Relaxed structures: TiNbMo4

Hydrostatic pressure was applied to TiNbMo4. The atoms and the lattice relaxed at each pressure.

TiNbMo4 (P2/m), relaxed in PBE (VASP):
{"group": "P2/m", "cell": {"a": 2.802, "b": 4.468, "c": 7.733, "beta": 90.0}, "sites": [["Mo", "2m", 0.1601, 0, 0.6691], ["Mo", "2n", 0.1537, 0.5, 0.164], ["Nb", "1h", 0.5, 0.5, 0.5], ["Ti", "1d", 0.5, 0, 0]]}

TiNbMo4 (P2/m), at 1.5 GPa, relaxed in r2SCAN (VASP):
{"group": "P2/m", "cell": {"a": 2.794, "b": 4.445, "c": 7.691, "beta": 90.02}, "sites": [["Mo", "2m", 0.1595, 0, 0.669], ["Mo", "2n", 0.1522, 0.5, 0.1641], ["Nb", "1h", 0.5, 0.5, 0.5], ["Ti", "1d", 0.5, 0, 0]]}

TiNbMo4 (P2/m), at 1.5 GPa, relaxed in PBE (VASP):
{"group": "P2/m", "cell": {"a": 2.795, "b": 4.458, "c": 7.716, "beta": 90.0}, "sites": [["Mo", "2m", 0.1603, 0, 0.3308], ["Mo", "2n", 0.1541, 0.5, 0.836], ["Nb", "1h", 0.5, 0.5, 0.5], ["Ti", "1d", 0.5, 0, 0]]}

TiNbMo4 (P2/m), at 3 GPa, relaxed in r2SCAN (VASP):
{"group": "P2/m", "cell": {"a": 2.788, "b": 4.435, "c": 7.675, "beta": 90.02}, "sites": [["Mo", "2m", 0.1597, 0, 0.6691], ["Mo", "2n", 0.1526, 0.5, 0.164], ["Nb", "1h", 0.5, 0.5, 0.5], ["Ti", "1d", 0.5, 0, 0]]}

TiNbMo4 (P2/m), at 3 GPa, relaxed in PBE (VASP):
{"group": "P2/m", "cell": {"a": 2.789, "b": 4.448, "c": 7.699, "beta": 90.01}, "sites": [["Mo", "2m", 0.1605, 0, 0.3308], ["Mo", "2n", 0.1544, 0.5, 0.8361], ["Nb", "1h", 0.5, 0.5, 0.5], ["Ti", "1d", 0.5, 0, 0]]}

TiNbMo4 (P2/m), at 6 GPa, relaxed in r2SCAN (VASP):
{"group": "P2/m", "cell": {"a": 2.776, "b": 4.417, "c": 7.644, "beta": 90.0}, "sites": [["Mo", "2m", 0.1602, 0, 0.6692], ["Mo", "2n", 0.1533, 0.5, 0.164], ["Nb", "1h", 0.5, 0.5, 0.5], ["Ti", "1d", 0.5, 0, 0]]}

TiNbMo4 (P2/m), at 6 GPa, relaxed in PBE (VASP):
{"group": "P2/m", "cell": {"a": 2.776, "b": 4.43, "c": 7.666, "beta": 90.02}, "sites": [["Mo", "2m", 0.1609, 0, 0.3306], ["Mo", "2n", 0.1551, 0.5, 0.8361], ["Nb", "1h", 0.5, 0.5, 0.5], ["Ti", "1d", 0.5, 0, 0]]}
